Relaxed structures: Cd5ZnS6

Biaxial strain was applied to Cd5ZnS6 in the (0001) plane. Positive strain is tensile. The atoms and the rest of the lattice relaxed, so that the only stress is the imposed one.

Cd5ZnS6 (P3m1), relaxed in PBEsol (our DFT code):
{"group": "P3m1", "cell": {"a": 4.059, "c": 19.993}, "sites": [["Cd", "1a", 0, 0, 0.1711], ["Cd", "1a", 0, 0, 0.8305], ["Cd", "1c", "2/3", "1/3", 0.0008], ["Cd", "1c", "2/3", "1/3", 0.3417], ["Cd", "1c", "2/3", "1/3", 0.6601], ["S", "1a", 0, 0, 0.2969], ["S", "1a", 0, 0, 0.6161], ["S", "1a", 0, 0, 0.9563], ["S", "1c", "2/3", "1/3", 0.1266], ["S", "1c", "2/3", "1/3", 0.468], ["S", "1c", "2/3", "1/3", 0.786], ["Zn", "1a", 0, 0, 0.4999]]}

Cd5ZnS6 (P3m1), relaxed in PBE (CP2K):
{"group": "P3m1", "cell": {"a": 4.156, "c": 20.439}, "sites": [["Cd", "1a", 0, 0, 0.1711], ["Cd", "1a", 0, 0, 0.8301], ["Cd", "1c", "2/3", "1/3", 0.0006], ["Cd", "1c", "2/3", "1/3", 0.3418], ["Cd", "1c", "2/3", "1/3", 0.6596], ["S", "1a", 0, 0, 0.2973], ["S", "1a", 0, 0, 0.6158], ["S", "1a", 0, 0, 0.9563], ["S", "1c", "2/3", "1/3", 0.1268], ["S", "1c", "2/3", "1/3", 0.4684], ["S", "1c", "2/3", "1/3", 0.7858], ["Zn", "1a", 0, 0, 0.5003]]}

Cd5ZnS6 (P3m1), -1% biaxial strain in the (0001) plane, relaxed in PBEsol (our DFT code):
{"group": "P3m1", "cell": {"a": 4.018, "c": 20.166}, "sites": [["Cd", "1a", 0, 0, 0.172], ["Cd", "1a", 0, 0, 0.8312], ["Cd", "1c", "2/3", "1/3", 0.0016], ["Cd", "1c", "2/3", "1/3", 0.3426], ["Cd", "1c", "2/3", "1/3", 0.6608], ["S", "1a", 0, 0, 0.2963], ["S", "1a", 0, 0, 0.6152], ["S", "1a", 0, 0, 0.9556], ["S", "1c", "2/3", "1/3", 0.126], ["S", "1c", "2/3", "1/3", 0.4675], ["S", "1c", "2/3", "1/3", 0.7852], ["Zn", "1a", 0, 0, 0.5002]]}

Cd5ZnS6 (P3m1), -1% biaxial strain in the (0001) plane, relaxed in PBE (CP2K):
{"group": "P3m1", "cell": {"a": 4.114, "c": 20.61}, "sites": [["Cd", "1a", 0, 0, 0.1717], ["Cd", "1a", 0, 0, 0.8306], ["Cd", "1c", "2/3", "1/3", 0.001], ["Cd", "1c", "2/3", "1/3", 0.3427], ["Cd", "1c", "2/3", "1/3", 0.6604], ["S", "1a", 0, 0, 0.2966], ["S", "1a", 0, 0, 0.6154], ["S", "1a", 0, 0, 0.9554], ["S", "1c", "2/3", "1/3", 0.1259], ["S", "1c", "2/3", "1/3", 0.4682], ["S", "1c", "2/3", "1/3", 0.7851], ["Zn", "1a", 0, 0, 0.5012]]}

Cd5ZnS6 (P3m1), -0.5% biaxial strain in the (0001) plane, relaxed in PBEsol (our DFT code):
{"group": "P3m1", "cell": {"a": 4.038, "c": 20.08}, "sites": [["Cd", "1a", 0, 0, 0.1715], ["Cd", "1a", 0, 0, 0.8309], ["Cd", "1c", "2/3", "1/3", 0.0012], ["Cd", "1c", "2/3", "1/3", 0.3421], ["Cd", "1c", "2/3", "1/3", 0.6605], ["S", "1a", 0, 0, 0.2966], ["S", "1a", 0, 0, 0.6156], ["S", "1a", 0, 0, 0.9559], ["S", "1c", "2/3", "1/3", 0.1263], ["S", "1c", "2/3", "1/3", 0.4677], ["S", "1c", "2/3", "1/3", 0.7856], ["Zn", "1a", 0, 0, 0.5001]]}

Cd5ZnS6 (P3m1), -0.5% biaxial strain in the (0001) plane, relaxed in PBE (CP2K):
{"group": "P3m1", "cell": {"a": 4.135, "c": 20.528}, "sites": [["Cd", "1a", 0, 0, 0.1713], ["Cd", "1a", 0, 0, 0.8303], ["Cd", "1c", "2/3", "1/3", 0.0007], ["Cd", "1c", "2/3", "1/3", 0.3423], ["Cd", "1c", "2/3", "1/3", 0.66], ["S", "1a", 0, 0, 0.2969], ["S", "1a", 0, 0, 0.6157], ["S", "1a", 0, 0, 0.9557], ["S", "1c", "2/3", "1/3", 0.1262], ["S", "1c", "2/3", "1/3", 0.4684], ["S", "1c", "2/3", "1/3", 0.7854], ["Zn", "1a", 0, 0, 0.5011]]}

Cd5ZnS6 (P3m1), +0.5% biaxial strain in the (0001) plane, relaxed in PBEsol (our DFT code):
{"group": "P3m1", "cell": {"a": 4.079, "c": 19.906}, "sites": [["Cd", "1a", 0, 0, 0.1707], ["Cd", "1a", 0, 0, 0.8302], ["Cd", "1c", "2/3", "1/3", 0.0004], ["Cd", "1c", "2/3", "1/3", 0.3412], ["Cd", "1c", "2/3", "1/3", 0.6598], ["S", "1a", 0, 0, 0.2972], ["S", "1a", 0, 0, 0.6165], ["S", "1a", 0, 0, 0.9567], ["S", "1c", "2/3", "1/3", 0.127], ["S", "1c", "2/3", "1/3", 0.4682], ["S", "1c", "2/3", "1/3", 0.7864], ["Zn", "1a", 0, 0, 0.4998]]}

Cd5ZnS6 (P3m1), +0.5% biaxial strain in the (0001) plane, relaxed in PBE (CP2K):
{"group": "P3m1", "cell": {"a": 4.176, "c": 20.354}, "sites": [["Cd", "1a", 0, 0, 0.171], ["Cd", "1a", 0, 0, 0.83], ["Cd", "1c", "2/3", "1/3", 0.0006], ["Cd", "1c", "2/3", "1/3", 0.3414], ["Cd", "1c", "2/3", "1/3", 0.6592], ["S", "1a", 0, 0, 0.2977], ["S", "1a", 0, 0, 0.6157], ["S", "1a", 0, 0, 0.9569], ["S", "1c", "2/3", "1/3", 0.1274], ["S", "1c", "2/3", "1/3", 0.4684], ["S", "1c", "2/3", "1/3", 0.7861], ["Zn", "1a", 0, 0, 0.4994]]}

Cd5ZnS6 (P3m1), +1% biaxial strain in the (0001) plane, relaxed in PBEsol (our DFT code):
{"group": "P3m1", "cell": {"a": 4.099, "c": 19.819}, "sites": [["Cd", "1a", 0, 0, 0.1703], ["Cd", "1a", 0, 0, 0.8298], ["Cd", "1c", "2/3", "1/3", 0], ["Cd", "1c", "2/3", "1/3", 0.3408], ["Cd", "1c", "2/3", "1/3", 0.6595], ["S", "1a", 0, 0, 0.2975], ["S", "1a", 0, 0, 0.617], ["S", "1a", 0, 0, 0.957], ["S", "1c", "2/3", "1/3", 0.1273], ["S", "1c", "2/3", "1/3", 0.4684], ["S", "1c", "2/3", "1/3", 0.7868], ["Zn", "1a", 0, 0, 0.4996]]}

Cd5ZnS6 (P3m1), +1% biaxial strain in the (0001) plane, relaxed in PBE (CP2K):
{"group": "P3m1", "cell": {"a": 4.197, "c": 20.27}, "sites": [["Cd", "1a", 0, 0, 0.1708], ["Cd", "1a", 0, 0, 0.8298], ["Cd", "1c", "2/3", "1/3", 0.0005], ["Cd", "1c", "2/3", "1/3", 0.341], ["Cd", "1c", "2/3", "1/3", 0.6588], ["S", "1a", 0, 0, 0.2981], ["S", "1a", 0, 0, 0.6159], ["S", "1a", 0, 0, 0.9574], ["S", "1c", "2/3", "1/3", 0.1279], ["S", "1c", "2/3", "1/3", 0.4685], ["S", "1c", "2/3", "1/3", 0.7865], ["Zn", "1a", 0, 0, 0.4989]]}

Cd5ZnS6 (P3m1), +1% biaxial strain in the (0001) plane, other dimensions held, relaxed in PBEsol (our DFT code):
{"group": "P3m1", "cell": {"a": 4.099, "c": 19.993}, "sites": [["Cd", "1a", 0, 0, 0.1706], ["Cd", "1a", 0, 0, 0.8301], ["Cd", "1c", "2/3", "1/3", 0.0004], ["Cd", "1c", "2/3", "1/3", 0.3411], ["Cd", "1c", "2/3", "1/3", 0.6598], ["S", "1a", 0, 0, 0.2972], ["S", "1a", 0, 0, 0.6167], ["S", "1a", 0, 0, 0.9567], ["S", "1c", "2/3", "1/3", 0.127], ["S", "1c", "2/3", "1/3", 0.4681], ["S", "1c", "2/3", "1/3", 0.7864], ["Zn", "1a", 0, 0, 0.5]]}

Cd5ZnS6 (P3m1), +1% biaxial strain in the (0001) plane, other dimensions held, relaxed in PBE (CP2K):
{"group": "P3m1", "cell": {"a": 4.197, "c": 20.444}, "sites": [["Cd", "1a", 0, 0, 0.1705], ["Cd", "1a", 0, 0, 0.8296], ["Cd", "1c", "2/3", "1/3", 0.3414], ["Cd", "1c", "2/3", "1/3", 0.6594], ["Cd", "1c", "2/3", "1/3", 0.9999], ["S", "1a", 0, 0, 0.2974], ["S", "1a", 0, 0, 0.6167], ["S", "1a", 0, 0, 0.9563], ["S", "1c", "2/3", "1/3", 0.1268], ["S", "1c", "2/3", "1/3", 0.4688], ["S", "1c", "2/3", "1/3", 0.7861], ["Zn", "1a", 0, 0, 0.5011]]}
